Relaxed structures: HfTiW2Si4

In HfTiW2Si4, every Ti atom was replaced by V or Nb. Each began in the structure of HfTiW2Si4, and the atoms and the lattice relaxed within its symmetry.

HfTiW2Si4 (Pmm2), relaxed in PBEsol (SIESTA):
{"group": "Pmm2", "cell": {"a": 2.981, "b": 7.978, "c": 5.144}, "sites": [["Hf", "1d", 0.5, 0.5, 0.4677], ["Si", "2g", 0, 0.2367, 0.6412], ["Si", "2h", 0.5, 0.2406, 0.1259], ["Ti", "1b", 0, 0.5, 0.9682], ["W", "1a", 0, 0, 0.9694], ["W", "1c", 0.5, 0, 0.4665]]}

HfVW2Si4 (Pmm2), relaxed in PBE (VASP):
{"group": "Pmm2", "cell": {"a": 3.018, "b": 7.811, "c": 5.189}, "sites": [["Hf", "1d", 0.5, 0.5, 0.4696], ["Si", "2g", 0, 0.238, 0.6467], ["Si", "2h", 0.5, 0.2482, 0.1183], ["V", "1b", 0, 0.5, 0.9695], ["W", "1a", 0, 0, 0.9715], ["W", "1c", 0.5, 0, 0.4654]]}

HfVW2Si4 (Pmm2), relaxed in PBEsol (SIESTA):
{"group": "Pmm2", "cell": {"a": 2.979, "b": 7.814, "c": 5.125}, "sites": [["Hf", "1d", 0.5, 0.5, 0.4693], ["Si", "2g", 0, 0.239, 0.6466], ["Si", "2h", 0.5, 0.2484, 0.1188], ["V", "1b", 0, 0.5, 0.9691], ["W", "1a", 0, 0, 0.9713], ["W", "1c", 0.5, 0, 0.4655]]}

HfNbW2Si4 (Pmm2), relaxed in PBE (VASP):
{"group": "Pmm2", "cell": {"a": 3.073, "b": 7.841, "c": 5.299}, "sites": [["Hf", "1d", 0.5, 0.5, 0.4689], ["Nb", "1b", 0, 0.5, 0.9682], ["Si", "2g", 0, 0.2339, 0.6372], ["Si", "2h", 0.5, 0.2388, 0.1296], ["W", "1a", 0, 0, 0.9687], ["W", "1c", 0.5, 0, 0.4667]]}

HfNbW2Si4 (Pmm2), relaxed in PBEsol (SIESTA):
{"group": "Pmm2", "cell": {"a": 3.029, "b": 7.856, "c": 5.23}, "sites": [["Hf", "1d", 0.5, 0.5, 0.4687], ["Nb", "1b", 0, 0.5, 0.968], ["Si", "2g", 0, 0.2348, 0.6372], ["Si", "2h", 0.5, 0.2392, 0.13], ["W", "1a", 0, 0, 0.9685], ["W", "1c", 0.5, 0, 0.4665]]}

HfVW2Si4 (Pmm2), held on the lattice of HfTiW2Si4, relaxed in r2SCAN (VASP):
{"group": "Pmm2", "cell": {"a": 3.02, "b": 7.865, "c": 5.231}, "sites": [["Hf", "1d", 0.5, 0.5, 0.4687], ["Si", "2g", 0, 0.2364, 0.6474], ["Si", "2h", 0.5, 0.2464, 0.1188], ["V", "1b", 0, 0.5, 0.9697], ["W", "1a", 0, 0, 0.9703], ["W", "1c", 0.5, 0, 0.465]]}

HfVW2Si4 (Pmm2), held on the lattice of HfTiW2Si4, relaxed in PBE (VASP):
{"group": "Pmm2", "cell": {"a": 3.021, "b": 7.961, "c": 5.224}, "sites": [["Hf", "1d", 0.5, 0.5, 0.4687], ["Si", "2g", 0, 0.237, 0.6472], ["Si", "2h", 0.5, 0.2468, 0.1188], ["V", "1b", 0, 0.5, 0.9697], ["W", "1a", 0, 0, 0.9706], ["W", "1c", 0.5, 0, 0.465]]}

HfVW2Si4 (Pmm2), held on the lattice of HfTiW2Si4, relaxed in PBEsol (SIESTA):
{"group": "Pmm2", "cell": {"a": 2.981, "b": 7.979, "c": 5.144}, "sites": [["Hf", "1d", 0.5, 0.5, 0.4689], ["Si", "2g", 0, 0.2382, 0.6469], ["Si", "2h", 0.5, 0.2473, 0.1189], ["V", "1b", 0, 0.5, 0.9695], ["W", "1a", 0, 0, 0.9707], ["W", "1c", 0.5, 0, 0.4653]]}
